Relaxed structures: Zr3Al3C5

In Zr3Al3C5, every Zr atom was replaced by Hf or Ta. Each began in the structure of Zr3Al3C5, and the atoms and the lattice relaxed within its symmetry.

Ta3Al3C5 (P63/mmc), relaxed in PBE (VASP):
{"group": "P6_3/mmc", "cell": {"a": 3.262, "c": 26.841}, "sites": [["Al", "2b", 0, 0, 0.25], ["Al", "4f", "1/3", "2/3", 0.1738], ["C", "2c", "1/3", "2/3", 0.25], ["C", "4e", 0, 0, 0.1474], ["C", "4f", "1/3", "2/3", 0.0471], ["Ta", "2a", 0, 0, 0], ["Ta", "4f", "1/3", "2/3", 0.5916]]}

Ta3Al3C5 (P63/mmc), held on the lattice of Zr3Al3C5, relaxed in PBE (VASP):
{"group": "P6_3/mmc", "cell": {"a": 3.356, "c": 27.693}, "sites": [["Al", "2b", 0, 0, 0.25], ["Al", "4f", "1/3", "2/3", 0.1718], ["C", "2c", "1/3", "2/3", 0.25], ["C", "4e", 0, 0, 0.1454], ["C", "4f", "1/3", "2/3", 0.0466], ["Ta", "2a", 0, 0, 0], ["Ta", "4f", "1/3", "2/3", 0.5891]]}
